Relaxed structures: Y2Cl3

Films of Y2Cl3 with (010) faces were cut to different thicknesses. Each has the bulk's composition, and bare surfaces. The in-plane lattice was held at the bulk's, and all atoms relaxed.

Y2Cl3 (C2/m), relaxed in PBE (Quantum ESPRESSO):
{"group": "C2/m", "cell": {"a": 15.928, "b": 3.85, "c": 10.402, "beta": 120.26}, "sites": [["Cl", "4i", 0.0418, 0, 0.7398], ["Cl", "4i", 0.1624, 0.5, 0.5061], ["Cl", "4i", 0.2229, 0, 0.118], ["Y", "4i", 0.0843, 0.5, 0.9525], ["Y", "4i", 0.1379, 0, 0.2903]]}

The (010) surface of Y2Cl3 (C2/m), 3.8 Å film, relaxed in PBE (Quantum ESPRESSO):
20
Lattice="13.9618 0.0097 0 -1.7766 10.249 0 0 0 14.924" pbc="T T F"
Y 0.861 1.29 5.464
Y 11.324 8.969 5.464
Cl 9.485 3.002 5.739
Cl 2.7 7.257 5.739
Cl 3.331 0.805 6.305
Cl 8.854 9.454 6.305
Cl -0.542 3.345 6.357
Cl 12.727 6.914 6.357
Y 11.552 1.602 6.754
Y 0.633 8.657 6.754
Y 8.503 3.537 8.17
Y 3.683 6.721 8.17
Cl 6.634 1.784 8.567
Cl 2.762 4.325 8.619
Cl 9.424 5.934 8.619
Cl 5.551 8.474 8.567
Cl 10.569 2.137 9.185
Cl 1.616 8.122 9.185
Y 5.231 3.839 9.46
Y 6.954 6.419 9.46

The (010) surface of Y2Cl3 (C2/m), 5.8 Å film, relaxed in PBE (Quantum ESPRESSO):
30
Lattice="13.9618 0.0097 0 -1.7766 10.249 0 0 0 16.848" pbc="T T F"
Cl 10.98 3.234 6.249
Cl 1.206 7.025 6.249
Cl 6.26 2.314 6.337
Cl 5.925 7.945 6.337
Cl 3.132 3.922 6.425
Cl 9.053 6.337 6.425
Y 0.896 1.302 6.691
Y 8.373 3.768 6.672
Y 3.812 6.491 6.672
Y 11.289 8.957 6.691
Cl 2.999 0.96 8.424
Cl 8.892 1.687 8.424
Y 11.651 1.698 8.424
Cl -0.046 3.177 8.424
Y 5.083 3.715 8.424
Y 7.102 6.544 8.424
Cl 12.231 7.081 8.424
Y 0.534 8.56 8.424
Cl 3.293 8.571 8.424
Cl 9.187 9.298 8.424
Y 0.896 1.302 10.157
Y 8.373 3.768 10.176
Y 3.812 6.491 10.176
Y 11.289 8.957 10.157
Cl 3.132 3.922 10.423
Cl 9.053 6.337 10.423
Cl 6.26 2.314 10.511
Cl 5.925 7.945 10.511
Cl 10.98 3.234 10.599
Cl 1.206 7.025 10.599

The (010) surface of Y2Cl3 (C2/m), 7.7 Å film, relaxed in PBE (Quantum ESPRESSO):
40
Lattice="13.9618 0.0097 0 -1.7766 10.249 0 0 0 18.7719" pbc="T T F"
Cl 10.939 3.149 6.232
Cl 1.247 7.11 6.232
Cl 6.211 2.227 6.301
Cl 5.974 8.032 6.301
Cl 3.154 4.084 6.41
Cl 9.031 6.174 6.41
Y 0.878 1.339 6.646
Y 11.307 8.92 6.646
Y 8.338 3.605 6.779
Y 3.848 6.654 6.779
Y 11.718 1.552 8.326
Y 5.118 3.782 8.3
Y 7.067 6.477 8.3
Y 0.467 8.707 8.326
Cl 2.924 1.094 8.373
Cl 9.262 9.165 8.373
Cl 8.932 1.58 8.524
Cl 0.005 3.083 8.462
Cl 12.18 7.176 8.462
Cl 3.253 8.678 8.524
Cl 11.122 3.559 10.248
Cl 1.063 6.7 10.248
Cl 6.087 2.047 10.31
Cl 6.098 8.212 10.31
Y 8.336 3.587 10.446
Cl 3.169 4.035 10.399
Cl 9.016 6.223 10.399
Y 3.849 6.672 10.446
Y 0.974 1.348 10.472
Y 11.211 8.911 10.472
Y 11.717 1.534 11.993
Y 0.468 8.725 11.993
Y 5.215 3.791 12.126
Y 6.97 6.468 12.126
Cl 2.938 1.045 12.362
Cl 9.247 9.214 12.362
Cl 9.116 1.99 12.54
Cl -0.119 2.903 12.471
Cl 12.304 7.356 12.471
Cl 3.069 8.268 12.54
